FeCo4Ni3 (P-4m2)

FeCo4Ni3 was modelled from MnCo4Ni3 (P-4m2; itself made from Ni3Fe by substitution) by replacing Mn by Fe. The last PBEsol run on this cell left a force of 0.34 eV/Å and a stress of 4.7 GPa, so it isn't at rest in the electronic state that this run found. That state may be a false one, with values that are far off.

We optimised the atoms and lattice with plane-wave PBEsol in Quantum ESPRESSO, keeping the symmetry. We then ran all-electron WC (FLEUR) on the result. For comparison we relaxed it with the machine-learned potential PET-OMat-S.

Computing times, on virtual CPUs of a shared server
Method | k-points | One run
PBEsol (Quantum ESPRESSO) | 11×11×6 | 5 min on 16 CPUs
WC (FLEUR) | 11×11×6 | not given
PET-OMat-S | n/a | under 1 s on 1 CPU
One run is the wall time to compute the 8-atom cell from scratch, at fixed geometry with those k-points, plus any analysis of its bands, orbitals and charges, which differs between methods.

The density of states is a broadened average over interpolated bands, and can be 20% or more from the value at the Fermi level itself. Bulk FeCo4Ni3 was computed with parallel spins. At its relaxed geometry under PBEsol, one antiparallel start ends about 220 meV per magnetic atom higher, and no other order was tried.

Tetragonal, P-4m2 (No. 115), with a = 3.497 Å, c = 6.861 Å
Fe 1a (0, 0, 0)
Co 2g (0, 1/2, 0.256), 1d (0, 0, 1/2), 1c (1/2, 1/2, 1/2)
Ni 1b (1/2, 1/2, 0), 2g (1/2, 0, 0.250)

Property | PBEsol | PET-OMat-S | WC
Formation energy (eV/atom) | 0.101 | −0.021 | n/a
Spin moment per atom (μB) | 0.87 | n/a | 1.38
Volume per atom (Å³) | 10.49 | 10.92 | n/a
Bulk modulus (GPa) | n/a | 182 | n/a
Density of states at E_F (states/eV per atom) | 1.71 | n/a | 0.84

It has no band gap in PBEsol, and the states at the Fermi level are mainly Co d, Fe d and Ni d. In VASP, PBEsol converged to another spin state.

At 0 K, PET-OMat-S finds no imaginary vibration in a supercell of 64 atoms. In PBEsol it is unstable against its elements.